Relaxed structures: Mg5SSe4

A uniaxial stress strained Mg5SSe4 along [010]. Positive strain is tensile. The atoms and the rest of the lattice relaxed, so that the only stress is the imposed one.

Mg5SSe4 (Immm), +1.2% uniaxial strain along [010], relaxed in r2SCAN (VASP):
{"group": "Immm", "cell": {"a": 3.813, "b": 5.479, "c": 19.086}, "sites": [["Mg", "2a", 0, 0, 0], ["Mg", "4i", 0, 0, 0.2015], ["Mg", "4i", 0, 0, 0.4055], ["S", "2d", 0, 0.5, 0], ["Se", "4j", 0, 0.5, 0.1979], ["Se", "4j", 0, 0.5, 0.4009]]}

Mg5SSe4 (Immm), +1.2% uniaxial strain along [010], relaxed in PBEsol (VASP):
{"group": "Immm", "cell": {"a": 3.803, "b": 5.462, "c": 19.034}, "sites": [["Mg", "2a", 0, 0, 0], ["Mg", "4i", 0, 0, 0.2017], ["Mg", "4i", 0, 0, 0.4058], ["S", "2d", 0, 0.5, 0], ["Se", "4j", 0, 0.5, 0.1976], ["Se", "4j", 0, 0.5, 0.4007]]}

Mg5SSe4 (Immm), +2.4% uniaxial strain along [010], relaxed in r2SCAN (VASP):
{"group": "Immm", "cell": {"a": 3.804, "b": 5.544, "c": 19.037}, "sites": [["Mg", "2a", 0, 0, 0], ["Mg", "4i", 0, 0, 0.2015], ["Mg", "4i", 0, 0, 0.4055], ["S", "2d", 0, 0.5, 0], ["Se", "4j", 0, 0.5, 0.1979], ["Se", "4j", 0, 0.5, 0.4008]]}

Mg5SSe4 (Immm), +2.4% uniaxial strain along [010], relaxed in PBEsol (VASP):
{"group": "Immm", "cell": {"a": 3.794, "b": 5.527, "c": 18.989}, "sites": [["Mg", "2a", 0, 0, 0], ["Mg", "4i", 0, 0, 0.2017], ["Mg", "4i", 0, 0, 0.4057], ["S", "2d", 0, 0.5, 0], ["Se", "4j", 0, 0.5, 0.1976], ["Se", "4j", 0, 0.5, 0.4006]]}

Mg5SSe4 (Immm), +3.6% uniaxial strain along [010], relaxed in r2SCAN (VASP):
{"group": "Immm", "cell": {"a": 3.795, "b": 5.609, "c": 18.991}, "sites": [["Mg", "2a", 0, 0, 0], ["Mg", "4i", 0, 0, 0.2015], ["Mg", "4i", 0, 0, 0.4054], ["S", "2d", 0, 0.5, 0], ["Se", "4j", 0, 0.5, 0.1979], ["Se", "4j", 0, 0.5, 0.4008]]}

Mg5SSe4 (Immm), +3.6% uniaxial strain along [010], relaxed in PBEsol (VASP):
{"group": "Immm", "cell": {"a": 3.786, "b": 5.592, "c": 18.947}, "sites": [["Mg", "2a", 0, 0, 0], ["Mg", "4i", 0, 0, 0.2017], ["Mg", "4i", 0, 0, 0.4057], ["S", "2d", 0, 0.5, 0], ["Se", "4j", 0, 0.5, 0.1976], ["Se", "4j", 0, 0.5, 0.4006]]}

Mg5SSe4 (Immm), +3.6% uniaxial strain along [010], other dimensions held, relaxed in r2SCAN (VASP):
{"group": "Immm", "cell": {"a": 3.823, "b": 5.609, "c": 19.138}, "sites": [["Mg", "2a", 0, 0, 0], ["Mg", "4i", 0, 0, 0.2015], ["Mg", "4i", 0, 0, 0.4055], ["S", "2d", 0, 0.5, 0], ["Se", "4j", 0, 0.5, 0.198], ["Se", "4j", 0, 0.5, 0.4009]]}

Mg5SSe4 (Immm), +3.6% uniaxial strain along [010], other dimensions held, relaxed in PBEsol (VASP):
{"group": "Immm", "cell": {"a": 3.812, "b": 5.592, "c": 19.082}, "sites": [["Mg", "2a", 0, 0, 0], ["Mg", "4i", 0, 0, 0.2017], ["Mg", "4i", 0, 0, 0.4057], ["S", "2d", 0, 0.5, 0], ["Se", "4j", 0, 0.5, 0.1977], ["Se", "4j", 0, 0.5, 0.4007]]}
